Relaxed structures: Al2BP3

In Al2BP3, every Al atom was replaced by Ga or In. Each began in the structure of Al2BP3, and the atoms and the lattice relaxed within its symmetry.

Al2BP3 (I-4m2), relaxed in LAK (VASP):
{"group": "I-4m2", "cell": {"a": 3.632, "c": 16.052}, "sites": [["Al", "4e", 0, 0, 0.1597], ["B", "2b", 0, 0, 0.5], ["P", "2d", 0, 0.5, 0.75], ["P", "4f", 0, 0.5, 0.068]]}

Ga2BP3 (I-4m2), relaxed in r2SCAN (VASP):
{"group": "I-4m2", "cell": {"a": 3.607, "c": 15.816}, "sites": [["B", "2b", 0, 0, 0.5], ["Ga", "4e", 0, 0, 0.1595], ["P", "2d", 0, 0.5, 0.75], ["P", "4f", 0, 0.5, 0.0677]]}

Ga2BP3 (I-4m2), relaxed in LAK (VASP):
{"group": "I-4m2", "cell": {"a": 3.642, "c": 16.02}, "sites": [["B", "2b", 0, 0, 0.5], ["Ga", "4e", 0, 0, 0.1595], ["P", "2d", 0, 0.5, 0.75], ["P", "4f", 0, 0.5, 0.0676]]}

In2BP3 (I-4m2), relaxed in LAK (VASP):
{"group": "I-4m2", "cell": {"a": 3.814, "c": 17.433}, "sites": [["B", "2b", 0, 0, 0.5], ["In", "4e", 0, 0, 0.1564], ["P", "2d", 0, 0.5, 0.75], ["P", "4f", 0, 0.5, 0.0605]]}

Ga2BP3 (I-4m2), held on the lattice of Al2BP3, relaxed in r2SCAN (VASP):
{"group": "I-4m2", "cell": {"a": 3.609, "c": 16.01}, "sites": [["B", "2b", 0, 0, 0.5], ["Ga", "4e", 0, 0, 0.1596], ["P", "2d", 0, 0.5, 0.75], ["P", "4f", 0, 0.5, 0.0677]]}

Ga2BP3 (I-4m2), held on the lattice of Al2BP3, relaxed in LAK (VASP):
{"group": "I-4m2", "cell": {"a": 3.632, "c": 16.052}, "sites": [["B", "2b", 0, 0, 0.5], ["Ga", "4e", 0, 0, 0.1594], ["P", "2d", 0, 0.5, 0.75], ["P", "4f", 0, 0.5, 0.0675]]}
